Relaxed structures: PbSnSSe

In PbSnSSe at 6 GPa, every Pb atom was replaced by Zn, Ge or Cd. Each began in the structure of PbSnSSe, and the atoms and the lattice relaxed at 6 GPa within its symmetry.

PbSnSSe (Amm2), at 6 GPa, relaxed in PBEsol (GPAW):
{"group": "Amm2", "cell": {"a": 4.109, "b": 4.037, "c": 11.004}, "sites": [["Pb", "2a", 0, 0, 0.1154], ["S", "2a", 0, 0, 0.3641], ["Se", "2b", 0.5, 0, 0.6411], ["Sn", "2b", 0.5, 0, 0.8794]]}

ZnSnSSe (Amm2), at 6 GPa, relaxed in r2SCAN (VASP):
{"group": "Amm2", "cell": {"a": 3.839, "b": 3.744, "c": 11.282}, "sites": [["S", "2a", 0, 0, 0.3521], ["Se", "2b", 0.5, 0, 0.6218], ["Sn", "2b", 0.5, 0, 0.8779], ["Zn", "2a", 0, 0, 0.1481]]}

ZnSnSSe (Amm2), at 6 GPa, relaxed in PBEsol (GPAW):
{"group": "Amm2", "cell": {"a": 3.855, "b": 3.608, "c": 11.058}, "sites": [["S", "2a", 0, 0, 0.3508], ["Se", "2b", 0.5, 0, 0.6151], ["Sn", "2b", 0.5, 0, 0.8906], ["Zn", "2a", 0, 0, 0.1435]]}

GeSnSSe (Amm2), at 6 GPa, relaxed in r2SCAN (VASP):
{"group": "Amm2", "cell": {"a": 3.906, "b": 3.961, "c": 10.87}, "sites": [["Ge", "2a", 0, 0, 0.8677], ["S", "2a", 0, 0, 0.654], ["Se", "2b", 0.5, 0, 0.365], ["Sn", "2b", 0.5, 0, 0.1133]]}

GeSnSSe (Amm2), at 6 GPa, relaxed in PBEsol (GPAW):
{"group": "Amm2", "cell": {"a": 3.856, "b": 3.913, "c": 10.651}, "sites": [["Ge", "2a", 0, 0, 0.8708], ["S", "2a", 0, 0, 0.6511], ["Se", "2b", 0.5, 0, 0.3682], ["Sn", "2b", 0.5, 0, 0.1098]]}

CdSnSSe (Amm2), at 6 GPa, relaxed in r2SCAN (VASP):
{"group": "Amm2", "cell": {"a": 3.993, "b": 3.847, "c": 11.409}, "sites": [["Cd", "2a", 0, 0, 0.1373], ["S", "2a", 0, 0, 0.3644], ["Se", "2b", 0.5, 0, 0.6272], ["Sn", "2b", 0.5, 0, 0.8712]]}

CdSnSSe (Amm2), at 6 GPa, relaxed in PBEsol (GPAW):
{"group": "Amm2", "cell": {"a": 4.017, "b": 3.735, "c": 11.105}, "sites": [["Cd", "2a", 0, 0, 0.139], ["S", "2a", 0, 0, 0.3685], ["Se", "2b", 0.5, 0, 0.619], ["Sn", "2b", 0.5, 0, 0.8736]]}
